Relaxed structures: Pt4Co4Ga

In Pt4Co4Ga, every Ga atom was replaced by Al or Ge. Each began in the structure of Pt4Co4Ga, and the atoms and the lattice relaxed within its symmetry.

Pt4Co4Ga (I4/mmm), spin-polarized, relaxed in PBEsol (VASP):
{"group": "I4/mmm", "cell": {"a": 7.928, "c": 3.722}, "sites": [["Co", "8h", 0.1726, 0.1726, 0.5], ["Ga", "2a", 0, 0, 0], ["Pt", "8i", 0, 0.3192, 0]]}

Pt4Co4Ga (I4/mmm), spin-polarized, relaxed in LDA (our DFT code):
{"group": "I4/mmm", "cell": {"a": 7.851, "c": 3.694}, "sites": [["Co", "8h", 0.1718, 0.1718, 0.5], ["Ga", "2a", 0, 0, 0], ["Pt", "8i", 0, 0.3189, 0]]}

Pt4Co4Al (I4/mmm), spin-polarized, relaxed in LDA (our DFT code):
{"group": "I4/mmm", "cell": {"a": 7.823, "c": 3.698}, "sites": [["Al", "2a", 0, 0, 0], ["Co", "8h", 0.1711, 0.1711, 0.5], ["Pt", "8i", 0, 0.3175, 0]]}

Pt4Co4Al (I4/mmm), spin-polarized, relaxed in r2SCAN (our DFT code):
{"group": "I4/mmm", "cell": {"a": 7.902, "c": 3.852}, "sites": [["Al", "2a", 0, 0, 0], ["Co", "8h", 0.1651, 0.1651, 0.5], ["Pt", "8i", 0, 0.3169, 0]]}

Pt4Co4Ge (I4/mmm), spin-polarized, relaxed in LDA (our DFT code):
{"group": "I4/mmm", "cell": {"a": 7.803, "c": 3.73}, "sites": [["Co", "8h", 0.1687, 0.1687, 0.5], ["Ge", "2a", 0, 0, 0], ["Pt", "8i", 0, 0.3189, 0]]}

Pt4Co4Ge (I4/mmm), spin-polarized, relaxed in r2SCAN (our DFT code):
{"group": "I4/mmm", "cell": {"a": 7.982, "c": 3.77}, "sites": [["Co", "8h", 0.1732, 0.1732, 0.5], ["Ge", "2a", 0, 0, 0], ["Pt", "8i", 0, 0.3179, 0]]}
